Relaxed structures from a DFT study of Pd on Si's site in Si3N4 (P31c)

They can include metastable forms and reference structures, such as a clean host or a free molecule. Learned potentials proposed many of the starting structures, and made any amorphous part.

A periodic cell (N48PdSi35, charge -2), relaxed in r2SCAN:
84
Lattice="3.8763 -6.7139 5.6197 -7.7525 0 5.6197 -3.8763 -6.7139 -5.6197" pbc="T T T"
N -3.885 -6.726 -3.978
N -2.622 -8.8 -2.587
N -6.331 -6.747 -2.59
N -2.633 -4.61 -2.587
N -1.573 -11.115 -1.282
N -5.087 -9.26 -1.302
N -8.799 -6.45 -1.289
N -1.028 -6.41 -1.326
N -5.587 -4.436 -1.276
N -1.155 -2.624 -1.276
N -3.871 -6.724 -1.163
Si -5.502 -6.172 -1.161
Si -2.557 -5.612 -1.151
Si -3.546 -8.434 -1.126
Si -1.406 -9.972 0.04
Si -6.176 -9.6 0
Si -7.981 -7.284 -0.012
Si -0.178 -7.205 -0.033
Si -5.243 -3.275 -0.029
Si -2.319 -2.899 -0.02
N -2.729 -9.008 0.18
N -6.36 -6.742 0.206
N -2.693 -4.563 0.198
N -0.823 -6.597 1.367
N -5.604 -9.027 1.529
N -8.795 -7.004 1.499
N -5.026 -4 1.529
N -1.703 -2.316 1.507
N -1.178 -10.838 1.564
Si -10.312 -7.834 1.637
Si -5.497 -7.289 1.632
Si -3.583 -5.001 1.641
Si -1.633 -0.59 1.63
Si 0.295 -11.739 1.658
N -4 -6.588 1.703
Pd -2.221 -7.8 2.035
N -3.914 -11.343 2.432
N -7.754 -4.469 2.479
N 0.061 -4.356 2.612
Si -4.114 -12.976 2.802
Si -2.388 -10.648 2.795
Si -5.068 -10.089 2.816
Si -7.982 -6.164 2.783
Si -0.137 -6.043 2.778
Si -6.18 -3.812 2.793
Si -9.111 -3.447 2.815
Si -1.355 -3.401 2.826
Si 1.647 -3.762 2.855
N -6.453 -11.297 3.017
N -6.369 -6.714 3.02
N 1.477 -6.642 3.013
N -2.619 -4.566 3.018
N -6.557 -2.133 3.027
N -3.17 -9.149 3.066
N -1 -6.412 4.289
N -5.562 -4.404 4.32
Si -6.426 -12.278 4.433
N -5.157 -9.352 4.427
Si -5.48 -6.146 4.395
Si 2.289 -6.115 4.444
Si -2.552 -5.607 4.405
Si -3.689 -8.461 4.518
N -3.862 -6.733 4.467
Si -7.435 -1.703 4.453
N -0.009 -8.956 5.235
N -3.888 -2.253 5.291
N -7.801 -8.922 5.398
Si -0.207 -7.274 5.574
Si -5.225 -3.29 5.616
Si -6.263 -9.606 5.677
N -2.653 -8.842 5.827
N -6.249 -6.763 5.78
N 1.433 -6.739 5.813
N -2.65 -4.589 5.805
N -6.512 -2.133 5.837
N -6.565 -11.306 5.858
N -1.009 -7.107 7.123
N -5.588 -9.018 7.187
Si -2.561 -7.855 7.247
Si -5.487 -7.274 7.242
N -5.005 -4.083 7.156
N -3.847 -6.708 7.267
Si -3.509 -4.996 7.265
N -3.85 -6.719 10.081

A periodic cell (N48PdSi35, charge -2, atomic moments summing to 1.6 μB), relaxed in r2SCAN:
84
Lattice="3.8763 -6.7139 5.6197 -7.7525 0 5.6197 -3.8763 -6.7139 -5.6197" pbc="T T T"
N -3.885 -6.723 -3.978
N -2.626 -8.803 -2.589
N -6.329 -6.751 -2.586
N -2.632 -4.611 -2.587
N -1.586 -11.11 -1.274
N -5.098 -9.266 -1.308
N -8.802 -6.45 -1.287
N -1.023 -6.404 -1.314
N -5.576 -4.442 -1.269
N -1.155 -2.622 -1.274
N -3.873 -6.726 -1.173
Si -5.504 -6.173 -1.158
Si -2.557 -5.613 -1.152
Si -3.565 -8.432 -1.149
Si -1.407 -9.971 0.042
Si -6.18 -9.601 0.002
Si -7.992 -7.287 -0.013
Si -0.159 -7.194 -0.023
Si -5.243 -3.275 -0.026
Si -2.32 -2.899 -0.019
N -2.754 -9.01 0.17
N -6.374 -6.748 0.2
N -2.69 -4.566 0.199
N -0.767 -6.614 1.39
N -5.603 -9.029 1.53
N -8.796 -7.004 1.505
N -5.029 -4.002 1.535
N -1.702 -2.319 1.508
N -1.179 -10.831 1.567
Si -10.314 -7.833 1.637
Si -5.525 -7.295 1.625
N -4.034 -6.587 1.644
Si -3.589 -4.999 1.633
Si -1.632 -0.592 1.635
Si 0.294 -11.734 1.657
Pd -2.311 -7.781 1.89
N -3.907 -11.351 2.43
N -7.756 -4.466 2.483
N 0.059 -4.359 2.615
Si -4.112 -12.978 2.805
Si -2.384 -10.646 2.811
Si -5.045 -10.084 2.824
Si -7.984 -6.16 2.789
Si -0.122 -6.052 2.795
Si -6.182 -3.812 2.8
Si -9.113 -3.443 2.817
Si -1.357 -3.412 2.82
Si 1.643 -3.766 2.855
N -6.447 -11.292 3.02
N -6.368 -6.706 3.018
N 1.495 -6.639 3.024
N -2.62 -4.583 3.011
N -6.555 -2.132 3.032
N -3.157 -9.168 3.089
N -0.985 -6.388 4.311
N -5.561 -4.408 4.324
Si -6.423 -12.273 4.435
N -5.164 -9.336 4.428
N -3.843 -6.736 4.44
Si -5.465 -6.149 4.39
Si -2.541 -5.605 4.414
Si -3.678 -8.469 4.516
Si 2.294 -6.113 4.456
Si -7.436 -1.699 4.456
N -0.009 -8.954 5.242
N -3.893 -2.256 5.296
N -7.811 -8.915 5.397
Si -0.205 -7.27 5.581
Si -5.228 -3.295 5.621
Si -6.268 -9.597 5.676
N -2.653 -8.844 5.836
N -6.223 -6.776 5.769
N 1.437 -6.742 5.82
N -2.655 -4.587 5.807
N -6.513 -2.133 5.84
N -6.565 -11.299 5.858
N -1.005 -7.111 7.129
N -5.593 -9.016 7.191
Si -5.481 -7.273 7.246
N -5.003 -4.085 7.162
Si -2.557 -7.856 7.252
N -3.84 -6.707 7.265
Si -3.504 -4.994 7.272
N -3.846 -6.714 10.087

A periodic cell (N48PdSi35, atomic moments summing to 1.6 μB), relaxed in r2SCAN:
84
Lattice="3.8763 -6.7139 5.6197 -7.7525 0 5.6197 -3.8763 -6.7139 -5.6197" pbc="T T T"
N -3.884 -6.722 -3.973
N -2.635 -8.819 -2.585
N -6.331 -6.687 -2.602
N -2.632 -4.606 -2.59
N -1.633 -11.119 -1.287
N -5.064 -9.294 -1.288
N -8.798 -6.43 -1.294
N -1.029 -6.407 -1.313
N -5.567 -4.445 -1.252
N -1.166 -2.619 -1.28
Si -3.559 -8.419 -1.159
Si -5.505 -6.17 -1.154
Si -2.561 -5.597 -1.159
N -3.871 -6.723 -1.15
Si -0.157 -7.248 -0.085
Si -1.355 -10.005 0.018
Si -6.187 -9.606 -0.006
Si -7.998 -7.283 -0.018
Si -5.244 -3.272 -0.013
Si -2.319 -2.887 -0.015
N -2.672 -8.954 0.176
N -6.366 -6.758 0.203
N -2.675 -4.566 0.211
N -0.84 -6.753 1.399
N -5.587 -9.038 1.537
N -8.796 -7.007 1.507
N -5.036 -4.024 1.54
N -1.71 -2.307 1.52
N -1.164 -10.835 1.55
Si -10.315 -7.835 1.639
Si -5.557 -7.305 1.633
Si -3.582 -4.953 1.643
Si -1.637 -0.577 1.631
Si 0.313 -11.741 1.651
N -4.024 -6.584 1.66
Pd -2.403 -7.749 1.859
N -3.911 -11.231 2.482
N -7.754 -4.464 2.483
N 0.036 -4.391 2.545
Si -4.112 -12.909 2.801
Si -2.327 -10.652 2.822
Si -5.239 -10.164 2.811
Si -7.99 -6.15 2.781
Si -0.147 -6.062 2.809
Si -6.187 -3.807 2.808
Si 1.62 -3.781 2.828
Si -9.111 -3.442 2.812
Si -1.354 -3.407 2.813
N -6.519 -11.321 3.027
N -6.367 -6.71 3.026
N 1.456 -6.667 3.011
N -2.616 -4.586 3.019
N -6.545 -2.128 3.048
N -2.742 -9.032 3.196
N -1.015 -6.413 4.295
N -5.56 -4.407 4.326
N -5.085 -9.35 4.358
N -3.857 -6.736 4.437
Si -5.482 -6.138 4.406
Si 2.266 -6.131 4.447
Si -2.552 -5.596 4.43
Si -6.442 -12.31 4.45
Si -3.625 -8.45 4.538
Si -7.446 -1.707 4.464
N -7.763 -8.952 5.34
N -0.016 -8.952 5.269
N -3.89 -2.254 5.296
Si -6.205 -9.619 5.64
Si -0.217 -7.269 5.593
Si -5.236 -3.286 5.614
N -6.55 -11.306 5.845
N -6.263 -6.762 5.788
N 1.421 -6.732 5.821
N -2.658 -4.59 5.823
N -6.517 -2.131 5.845
N -2.656 -8.85 5.88
N -1.022 -7.044 7.13
N -5.023 -4.093 7.148
N -5.574 -9.028 7.159
Si -5.492 -7.293 7.246
Si -2.554 -7.842 7.28
N -3.863 -6.718 7.261
Si -3.554 -5.018 7.252
N -3.871 -6.724 10.084

A periodic cell (N48PdSi35, charge +2), relaxed in r2SCAN:
84
Lattice="3.8763 -6.7139 5.6197 -7.7525 0 5.6197 -3.8763 -6.7139 -5.6197" pbc="T T T"
N -3.883 -6.721 -3.953
N -2.659 -8.832 -2.571
N -6.333 -6.668 -2.604
N -2.628 -4.602 -2.587
N -1.678 -11.109 -1.27
N -5.05 -9.326 -1.277
N -8.795 -6.418 -1.3
N -1.029 -6.408 -1.303
N -5.573 -4.421 -1.257
N -1.165 -2.615 -1.277
Si -3.594 -8.4 -1.176
Si -5.53 -6.147 -1.157
Si -2.559 -5.586 -1.165
N -3.889 -6.706 -1.135
Si -0.142 -7.282 -0.122
Si -1.309 -10.007 0.01
Si -6.203 -9.617 -0.01
Si -8.014 -7.283 -0.026
Si -5.242 -3.265 -0.011
Si -2.307 -2.884 -0.009
N -2.617 -8.858 0.181
N -6.381 -6.749 0.197
N -2.659 -4.576 0.221
N -1.145 -10.812 1.544
N -5.588 -9.044 1.527
N -8.794 -7.013 1.515
N -0.821 -6.933 1.456
N -5.044 -4.048 1.539
N -1.707 -2.311 1.532
Si -10.312 -7.833 1.643
Si -5.619 -7.331 1.616
N -4.035 -6.613 1.601
Si -3.577 -4.923 1.639
Si -1.64 -0.579 1.64
Si 0.328 -11.738 1.651
Pd -2.486 -7.717 1.819
N -3.9 -11.2 2.47
N -7.754 -4.46 2.483
N 0.02 -4.436 2.519
Si -4.113 -12.889 2.798
Si -2.309 -10.656 2.807
Si -5.248 -10.168 2.804
Si -7.995 -6.138 2.777
Si -0.136 -6.099 2.846
Si -6.195 -3.802 2.82
Si 1.607 -3.799 2.817
Si -9.107 -3.433 2.814
Si -1.354 -3.423 2.807
N -6.52 -11.317 3.03
N -6.359 -6.707 3.025
N 1.463 -6.677 3.027
N -2.616 -4.613 3.014
N -6.54 -2.123 3.051
N -2.67 -8.979 3.175
N -5.05 -9.351 4.343
N -1.029 -6.436 4.302
N -5.562 -4.403 4.33
Si -6.436 -12.311 4.45
N -3.865 -6.729 4.405
Si -5.492 -6.124 4.417
Si -2.554 -5.597 4.444
Si -3.618 -8.43 4.548
Si 2.264 -6.134 4.467
Si -7.446 -1.704 4.468
N -7.73 -8.969 5.285
N -0.011 -8.956 5.289
N -3.893 -2.253 5.293
Si -6.171 -9.633 5.635
Si -0.216 -7.273 5.613
Si -5.24 -3.283 5.619
N -6.539 -11.309 5.845
N -6.28 -6.749 5.802
N 1.418 -6.731 5.833
N -2.665 -4.594 5.826
N -2.647 -8.836 5.878
N -6.52 -2.128 5.854
N -1.026 -7.026 7.135
N -5.57 -9.027 7.153
N -5.031 -4.095 7.151
Si -2.55 -7.83 7.29
Si -5.489 -7.297 7.254
N -3.866 -6.715 7.255
Si -3.561 -5.016 7.258
N -3.872 -6.716 10.097

A periodic cell (N48PdSi35, charge -4), relaxed in r2SCAN:
84
Lattice="3.8763 -6.7139 5.6197 -7.7525 0 5.6197 -3.8763 -6.7139 -5.6197" pbc="T T T"
N -3.862 -6.73 -3.979
N -2.648 -8.867 -2.621
N -6.326 -6.744 -2.584
N -2.608 -4.634 -2.594
N -1.561 -11.132 -1.328
N -5.099 -9.284 -1.325
N -8.784 -6.405 -1.285
N -1.03 -6.409 -1.262
N -1.168 -2.603 -1.289
N -3.827 -6.807 -1.18
N -5.421 -4.613 -1.224
Si -3.526 -8.505 -1.14
Si -5.459 -6.278 -1.113
Si -2.572 -5.623 -1.127
Si -1.376 -9.996 0.019
Si -6.216 -9.584 -0.034
Si -8.012 -7.289 -0.012
Si -2.335 -2.866 -0.018
N -2.724 -9.084 0.145
Si -0.243 -7.26 0.073
N -6.396 -6.817 0.208
N -2.663 -4.534 0.194
N -1.128 -10.9 1.514
N -5.694 -9.036 1.516
N -8.801 -7.022 1.527
N -0.924 -6.941 1.536
N -5.061 -3.869 1.453
N -1.663 -2.303 1.498
Si 0.348 -11.748 1.629
Si -10.317 -7.857 1.645
N -4.132 -6.456 1.555
Si -3.669 -4.897 1.59
Si -1.622 -0.575 1.638
Si -5.53 -7.292 1.665
Pd -2.902 -7.974 2.234
N -3.807 -11.168 2.544
N -7.758 -4.47 2.481
N 0.017 -4.443 2.545
Si -6.177 -3.764 2.733
Si -4.068 -12.852 2.824
Si -5.146 -10.077 2.795
Si -7.992 -6.167 2.831
Si -0.213 -6.162 2.785
Si 1.6 -3.83 2.817
Si -9.109 -3.443 2.806
Si -1.362 -3.43 2.794
Si -2.17 -10.656 2.89
N -6.445 -11.294 3
N 1.455 -6.671 3.041
N -2.67 -4.536 2.992
N -6.397 -6.744 3.062
N -6.559 -2.094 3.051
N -2.12 -9.197 3.673
N -5.623 -4.382 4.297
Si -6.42 -12.274 4.429
N -5.029 -9.315 4.356
Si -3.519 -8.353 4.368
N -1.003 -6.317 4.362
Si -5.528 -6.123 4.434
Si 2.279 -6.119 4.445
Si -2.583 -5.568 4.39
Si -7.449 -1.693 4.456
N -3.917 -6.616 4.559
N -3.933 -2.251 5.248
Si -1.469 -9.826 5.341
N -7.758 -8.957 5.336
N 0.019 -8.868 5.294
Si -6.178 -9.579 5.615
Si -0.217 -7.202 5.616
Si -5.259 -3.29 5.585
N -6.496 -11.292 5.836
N -6.309 -6.742 5.822
N 1.443 -6.691 5.843
N -2.671 -4.554 5.802
N -6.527 -2.125 5.835
N -2.729 -8.727 5.914
N -5.029 -4.083 7.125
N -5.574 -9.015 7.168
N -1.017 -6.969 7.165
Si -3.533 -4.976 7.243
Si -2.563 -7.786 7.288
Si -5.505 -7.266 7.255
N -3.876 -6.661 7.329
N -3.849 -6.706 10.103

A periodic cell (N48PdSi35, charge -3, atomic moments summing to 0.9 μB), relaxed in r2SCAN:
84
Lattice="3.8763 -6.7139 5.6197 -7.7525 0 5.6197 -3.8763 -6.7139 -5.6197" pbc="T T T"
N -3.864 -6.726 -3.981
N -2.639 -8.856 -2.586
N -6.323 -6.719 -2.587
N -2.601 -4.632 -2.593
N -1.588 -11.114 -1.289
N -5.097 -9.29 -1.315
N -8.791 -6.406 -1.29
N -1.017 -6.402 -1.267
N -1.167 -2.597 -1.289
N -3.833 -6.788 -1.191
N -5.455 -4.571 -1.213
Si -3.538 -8.485 -1.122
Si -5.464 -6.251 -1.113
Si -2.56 -5.619 -1.133
Si -6.226 -9.595 -0.037
Si -8.025 -7.298 -0.019
Si -2.33 -2.859 -0.022
Si -1.386 -9.976 0.052
Si -0.214 -7.243 0.056
N -2.744 -9.043 0.209
N -6.409 -6.822 0.188
N -2.657 -4.527 0.188
N -1.132 -10.87 1.548
N -5.685 -9.049 1.517
N -8.803 -7.021 1.523
N -0.879 -6.91 1.519
N -4.172 -6.42 1.466
N -5.036 -3.854 1.484
N -1.673 -2.298 1.503
Si 0.341 -11.742 1.641
Si -5.551 -7.296 1.633
Si -3.648 -4.881 1.583
Si -1.623 -0.57 1.642
Si -10.318 -7.856 1.661
Pd -2.915 -7.857 2.123
N -3.829 -11.16 2.539
N -7.744 -4.467 2.488
N 0.027 -4.426 2.549
Si -4.071 -12.852 2.821
Si -5.201 -10.12 2.791
Si -7.988 -6.166 2.821
Si -0.183 -6.142 2.778
Si -6.167 -3.77 2.758
Si 1.605 -3.819 2.837
Si -9.102 -3.443 2.809
Si -1.356 -3.425 2.794
Si -2.2 -10.631 2.904
N -6.474 -11.312 3.003
N -6.387 -6.749 3.041
N 1.478 -6.654 3.035
N -2.655 -4.553 2.989
N -6.539 -2.099 3.079
N -2.209 -9.126 3.623
N -5.046 -9.331 4.341
N -0.988 -6.326 4.348
N -5.583 -4.415 4.302
Si -6.427 -12.283 4.44
N -3.852 -6.714 4.417
Si -5.495 -6.159 4.399
Si -2.553 -5.578 4.385
Si -3.535 -8.45 4.469
Si 2.281 -6.109 4.454
Si -7.449 -1.693 4.472
N -7.768 -8.948 5.338
N 0.01 -8.873 5.279
N -3.941 -2.263 5.255
Si -1.439 -9.855 5.417
Si -6.197 -9.582 5.62
Si -0.208 -7.204 5.61
Si -5.262 -3.305 5.598
N -6.514 -11.289 5.838
N -6.261 -6.765 5.797
N 1.444 -6.695 5.844
N -2.693 -4.576 5.793
N -6.533 -2.138 5.854
N -2.732 -8.794 5.963
N -5.031 -4.09 7.142
N -5.574 -9.023 7.166
N -1.013 -6.979 7.158
Si -3.548 -4.995 7.241
Si -2.548 -7.803 7.312
Si -5.496 -7.279 7.256
N -3.865 -6.684 7.29
N -3.852 -6.707 10.1

A periodic cell (N48PdSi35, charge -1, atomic moments summing to 0.8 μB), relaxed in r2SCAN:
84
Lattice="3.8763 -6.7139 5.6197 -7.7525 0 5.6197 -3.8763 -6.7139 -5.6197" pbc="T T T"
N -3.891 -6.719 -3.973
N -2.627 -8.8 -2.577
N -6.334 -6.742 -2.589
N -2.633 -4.602 -2.584
N -1.619 -11.101 -1.266
N -5.063 -9.282 -1.286
N -8.8 -6.448 -1.287
N -1.025 -6.405 -1.329
N -5.598 -4.434 -1.276
N -1.154 -2.622 -1.272
N -3.874 -6.712 -1.157
Si -5.509 -6.167 -1.161
Si -2.555 -5.604 -1.157
Si -3.552 -8.41 -1.134
Si -0.158 -7.211 -0.066
Si -1.38 -9.968 0.039
Si -6.177 -9.606 0.004
Si -7.983 -7.285 -0.012
Si -5.244 -3.284 -0.026
Si -2.313 -2.901 -0.014
N -2.684 -8.926 0.204
N -6.354 -6.748 0.21
N -2.675 -4.573 0.207
N -0.812 -6.658 1.367
N -5.598 -9.036 1.534
N -8.793 -7.004 1.502
N -5.03 -4.034 1.529
N -1.706 -2.314 1.515
N -1.175 -10.809 1.571
Si -10.314 -7.828 1.641
Si -5.516 -7.308 1.636
Si -3.573 -4.992 1.639
Si -1.639 -0.587 1.631
Si 0.295 -11.733 1.664
N -3.989 -6.613 1.693
Pd -2.292 -7.768 1.953
N -3.918 -11.335 2.437
N -7.754 -4.464 2.479
N 0.054 -4.367 2.586
Si -4.118 -12.975 2.8
Si -2.392 -10.649 2.8
Si -5.095 -10.107 2.822
Si -7.98 -6.155 2.776
Si -0.13 -6.047 2.776
Si -6.182 -3.813 2.8
Si 1.639 -3.762 2.847
Si -9.109 -3.44 2.818
Si -1.351 -3.403 2.824
N -6.465 -11.299 3.025
N -6.36 -6.704 3.019
N 1.478 -6.638 3.012
N -2.614 -4.579 3.019
N -6.55 -2.132 3.03
N -3.146 -9.124 3.056
N -1.024 -6.45 4.258
N -5.556 -4.402 4.325
Si -6.428 -12.284 4.441
N -5.143 -9.361 4.424
Si -5.476 -6.138 4.399
Si -2.554 -5.605 4.419
Si -3.684 -8.464 4.523
N -3.857 -6.737 4.451
Si 2.28 -6.114 4.451
Si -7.436 -1.699 4.456
N -0.008 -8.969 5.245
N -3.883 -2.255 5.293
N -7.786 -8.925 5.374
Si -0.214 -7.288 5.571
Si -5.226 -3.285 5.62
Si -6.249 -9.613 5.676
N -2.651 -8.848 5.832
N -6.245 -6.76 5.78
N 1.421 -6.739 5.813
N -2.644 -4.594 5.813
N -6.512 -2.128 5.843
N -6.57 -11.305 5.861
N -1.013 -7.101 7.117
N -5.588 -9.017 7.185
Si -5.484 -7.277 7.244
N -5.004 -4.083 7.16
Si -2.561 -7.855 7.25
N -3.849 -6.711 7.263
Si -3.513 -5.001 7.27
N -3.859 -6.714 10.083

A periodic cell (N48PdSi35, charge -1, atomic moments summing to 2.5 μB), relaxed in r2SCAN:
84
Lattice="3.8763 -6.7139 5.6197 -7.7525 0 5.6197 -3.8763 -6.7139 -5.6197" pbc="T T T"
N -3.881 -6.723 -3.977
N -2.653 -8.84 -2.609
N -6.329 -6.698 -2.596
N -2.627 -4.62 -2.588
N -1.611 -11.126 -1.297
N -5.091 -9.297 -1.313
N -8.8 -6.422 -1.299
N -1.034 -6.407 -1.276
N -1.171 -2.616 -1.28
Si -3.57 -8.449 -1.181
N -3.874 -6.745 -1.163
N -5.541 -4.459 -1.234
Si -5.505 -6.178 -1.146
Si -2.572 -5.609 -1.147
Si -1.362 -10.001 0.011
Si -6.196 -9.602 -0.016
Si -8.019 -7.286 -0.023
Si -0.152 -7.255 -0.038
Si -5.251 -3.248 -0.018
Si -2.325 -2.886 -0.014
N -2.716 -9.021 0.13
N -6.402 -6.762 0.191
N -2.687 -4.564 0.213
N -1.153 -10.836 1.544
N -5.6 -9.028 1.529
N -8.807 -7.011 1.513
N -0.764 -6.888 1.483
N -1.699 -2.312 1.514
Si 0.316 -11.737 1.644
Si -10.323 -7.843 1.635
Si -5.602 -7.287 1.628
N -4.132 -6.517 1.613
Si -3.619 -4.939 1.64
N -5.039 -3.963 1.551
Si -1.634 -0.579 1.638
Pd -2.537 -7.721 1.75
N -3.878 -11.203 2.501
N -7.76 -4.469 2.495
N 0.031 -4.424 2.543
Si -4.096 -12.883 2.805
Si -2.285 -10.596 2.847
Si -5.222 -10.15 2.805
Si -8.009 -6.157 2.807
Si -0.135 -6.111 2.821
Si -6.194 -3.798 2.808
Si 1.612 -3.804 2.824
Si -9.117 -3.443 2.812
Si -1.357 -3.43 2.8
N -6.503 -11.314 3.017
N -6.399 -6.729 3.041
N 1.487 -6.668 3.032
N -2.628 -4.591 3.009
N -6.552 -2.122 3.058
N -2.581 -8.996 3.267
N -5.06 -9.336 4.347
N -0.992 -6.379 4.329
N -5.566 -4.416 4.32
Si -6.435 -12.299 4.445
N -3.846 -6.735 4.419
Si -5.477 -6.154 4.397
Si -2.544 -5.599 4.419
Si -3.572 -8.448 4.508
Si 2.283 -6.127 4.457
Si -7.451 -1.705 4.465
N -7.76 -8.957 5.312
N -0.013 -8.935 5.275
N -3.906 -2.257 5.294
Si -6.197 -9.606 5.625
Si -0.212 -7.252 5.605
Si -5.242 -3.297 5.61
N -6.533 -11.3 5.842
N -6.244 -6.769 5.786
N 1.432 -6.729 5.83
N -2.667 -4.585 5.813
N -6.52 -2.136 5.84
N -2.667 -8.839 5.904
N -1.015 -7.027 7.145
N -5.026 -4.098 7.144
N -5.575 -9.03 7.16
Si -3.55 -5.014 7.246
Si -2.548 -7.834 7.289
Si -5.487 -7.292 7.251
N -3.855 -6.711 7.268
N -3.856 -6.72 10.095

A periodic cell (N48PdSi35, charge +1, atomic moments summing to 0.8 μB), relaxed in r2SCAN:
84
Lattice="3.8763 -6.7139 5.6197 -7.7525 0 5.6197 -3.8763 -6.7139 -5.6197" pbc="T T T"
N -3.888 -6.718 -3.964
N -2.661 -8.832 -2.595
N -6.334 -6.68 -2.601
N -2.635 -4.604 -2.583
N -1.672 -11.111 -1.279
N -5.043 -9.325 -1.278
N -8.794 -6.418 -1.298
N -1.034 -6.407 -1.301
N -5.576 -4.422 -1.26
N -1.167 -2.621 -1.273
Si -3.574 -8.4 -1.179
Si -5.523 -6.152 -1.156
Si -2.567 -5.594 -1.158
N -3.888 -6.71 -1.139
Si -0.13 -7.286 -0.13
Si -1.323 -9.996 0.002
Si -6.193 -9.614 -0.008
Si -8.006 -7.28 -0.023
Si -5.245 -3.268 -0.009
Si -2.313 -2.892 -0.003
N -2.607 -8.861 0.153
N -6.375 -6.748 0.204
N -2.671 -4.582 0.228
N -0.779 -6.928 1.44
N -1.152 -10.803 1.544
N -5.598 -9.042 1.534
N -8.799 -7.012 1.511
N -5.047 -4.045 1.539
N -1.708 -2.312 1.532
Si -10.321 -7.832 1.633
Si -5.606 -7.322 1.636
Si -1.639 -0.579 1.638
Si 0.316 -11.738 1.652
N -4.05 -6.616 1.68
Si -3.591 -4.951 1.653
Pd -2.424 -7.704 1.82
N -3.901 -11.205 2.476
N -7.761 -4.462 2.486
N 0.023 -4.431 2.509
Si -4.109 -12.891 2.799
Si -2.317 -10.625 2.811
Si -5.246 -10.165 2.81
Si -8.003 -6.143 2.781
Si -0.127 -6.095 2.836
Si -6.199 -3.804 2.812
Si 1.607 -3.793 2.812
Si -9.115 -3.437 2.817
Si -1.351 -3.423 2.81
N -6.52 -11.32 3.029
N -6.379 -6.711 3.037
N 1.47 -6.676 3.026
N -2.614 -4.607 3.018
N -6.548 -2.125 3.046
N -2.721 -8.97 3.177
N -1.016 -6.424 4.301
N -5.563 -4.401 4.324
N -5.063 -9.354 4.353
N -3.864 -6.726 4.431
Si -5.487 -6.125 4.411
Si -2.55 -5.598 4.442
Si -6.438 -12.311 4.451
Si -3.627 -8.431 4.545
Si 2.269 -6.13 4.463
Si -7.449 -1.705 4.464
N -7.729 -8.974 5.279
N -0.012 -8.958 5.286
N -3.888 -2.251 5.291
Si -6.18 -9.636 5.637
Si -0.214 -7.274 5.607
Si -5.236 -3.281 5.612
N -6.541 -11.313 5.85
N -6.268 -6.752 5.794
N 1.42 -6.732 5.829
N -2.659 -4.592 5.827
N -6.517 -2.126 5.842
N -2.649 -8.838 5.876
N -1.023 -7.03 7.134
N -5.027 -4.092 7.146
N -5.577 -9.028 7.157
Si -5.488 -7.295 7.249
Si -2.551 -7.833 7.285
N -3.864 -6.716 7.258
Si -3.559 -5.017 7.255
N -3.87 -6.719 10.089

A periodic cell (N48PdSi35, charge +1, atomic moments summing to 2.4 μB), relaxed in r2SCAN:
84
Lattice="3.8763 -6.7139 5.6197 -7.7525 0 5.6197 -3.8763 -6.7139 -5.6197" pbc="T T T"
N -3.885 -6.724 -3.934
N -2.634 -8.816 -2.571
N -6.332 -6.691 -2.593
N -2.629 -4.609 -2.582
N -1.64 -11.116 -1.28
N -5.06 -9.299 -1.287
N -8.798 -6.429 -1.291
N -1.026 -6.409 -1.312
N -1.164 -2.618 -1.279
Si -2.546 -5.588 -1.15
N -5.566 -4.446 -1.249
Si -3.559 -8.433 -1.149
N -3.873 -6.722 -1.064
Si -5.522 -6.163 -1.146
Si -0.145 -7.252 -0.094
Si -1.344 -10.014 0.026
Si -6.192 -9.61 -0.011
Si -8.006 -7.286 -0.016
Si -5.245 -3.263 -0.022
Si -2.317 -2.875 -0.018
N -2.665 -8.95 0.195
N -6.368 -6.758 0.212
N -2.673 -4.56 0.214
N -0.829 -6.742 1.392
N -5.584 -9.049 1.535
N -8.798 -7.009 1.51
N -5.045 -4.016 1.536
N -1.713 -2.302 1.52
N -1.16 -10.843 1.553
Si -10.314 -7.838 1.647
Si -5.597 -7.33 1.64
Si -3.58 -4.903 1.64
Si -1.642 -0.576 1.636
Si 0.317 -11.741 1.658
N -4.018 -6.588 1.657
Pd -2.358 -7.781 1.848
N -3.912 -11.24 2.478
N -7.756 -4.461 2.482
N 0.039 -4.388 2.542
Si -4.116 -12.915 2.803
Si -2.326 -10.671 2.82
Si -5.24 -10.18 2.811
Si -7.998 -6.143 2.775
Si -0.133 -6.056 2.807
Si -6.195 -3.796 2.808
Si 1.625 -3.779 2.83
Si -9.111 -3.438 2.814
Si -1.348 -3.401 2.806
N -6.523 -11.329 3.026
N -6.367 -6.703 3.027
N 1.463 -6.665 3.011
N -2.614 -4.584 3.015
N -6.549 -2.119 3.045
N -2.749 -9.051 3.184
N -1.018 -6.42 4.28
N -5.562 -4.399 4.323
N -5.091 -9.355 4.352
N -3.862 -6.736 4.353
Si -5.496 -6.121 4.406
Si -2.541 -5.59 4.423
Si -6.44 -12.31 4.453
Si -3.632 -8.466 4.524
Si 2.266 -6.129 4.452
Si -7.446 -1.705 4.465
N -7.762 -8.954 5.343
N -0.016 -8.95 5.262
N -3.89 -2.253 5.295
Si -6.203 -9.625 5.642
Si -0.217 -7.268 5.591
Si -5.239 -3.281 5.616
N -6.255 -6.762 5.785
N 1.419 -6.73 5.824
N -2.662 -4.595 5.816
N -6.519 -2.127 5.849
N -6.55 -11.31 5.85
N -2.658 -8.839 5.866
N -1.021 -7.046 7.127
N -5.023 -4.088 7.149
N -5.577 -9.03 7.159
Si -5.492 -7.298 7.245
N -3.864 -6.718 7.226
Si -3.558 -5.015 7.249
Si -2.552 -7.84 7.273
N -3.872 -6.721 10.089
